LaInMgTeSe2 (Pm)

This crystal was derived from LaInZnTe3 (P21/m) by replacing 66.7% of the Te by Se in an ordered pattern, then replacing Zn by Mg.

Method
Structure relaxed by r2SCAN in a DFT program. Also run on that structure: the hybrid HSE06. Relaxed separately: PBEsol and the machine-learned potential PET-OMAD-S.

Computing times, on virtual CPUs of a shared AMD EPYC server
Method | k-points | One run
r2SCAN | 4×8×4 | 3.2 min on 2 CPUs
PBEsol | 4×8×4 | 3.2 min on 1 CPU
HSE06 | 2×4×2 | 86 s on 2 CPUs
PET-OMAD-S | n/a | under 1 s on 1 CPU
One run is the wall time to compute the 12-atom cell from scratch, at fixed geometry with those k-points, plus any analysis of its bands, orbitals and charges, which differs between methods.

Spin-orbit coupling is left out of the properties listed below, though the crystal holds Te.

Properties
Property | Method and value
Band gap (eV) | r2SCAN gives 1.75, HSE06 gives 1.98, PBEsol gives 1.23
Formation energy (eV/atom) | r2SCAN gives −1.349, PBEsol gives −1.108, PET-OMAD-S gives −1.086
Volume per atom (Å³) | r2SCAN gives 34.22, PBEsol gives 31.76, PET-OMAD-S gives 31.68
Bulk modulus (GPa) | PET-OMAD-S gives 18
Harmonic-mean electron mass (m_e) | r2SCAN gives 1.009
Harmonic-mean hole mass (m_e) | r2SCAN gives 0.49, PBEsol gives 0.65

In r2SCAN the gap is indirect; the valence edge is mainly In s, Te p and Se p; the conduction edge is mainly La d.

Stability
At 0 K, PET-OMAD-S finds no imaginary vibration in a supercell of 24 atoms.

Structure
The crystal is monoclinic (Pm). Its primitive cell in extended XYZ format, in Å:
12
Lattice="9.2369 0 0.4919 0 4.4628 0 -2.5206 0 9.827" pbc="T T T"
Mg 3.741 3.347 6.309
Mg 2.873 1.116 4.102
In 5.837 3.347 2.173
In 0.653 1.116 8.022
Se -1.552 3.347 8.443
Se 8.272 1.116 1.975
Se 1.666 3.347 4.702
Se 3.582 3.347 8.861
Te 5.276 1.116 5.522
Te 3.351 1.116 1.363
La 0.999 3.347 1.617
La 5.599 1.116 8.826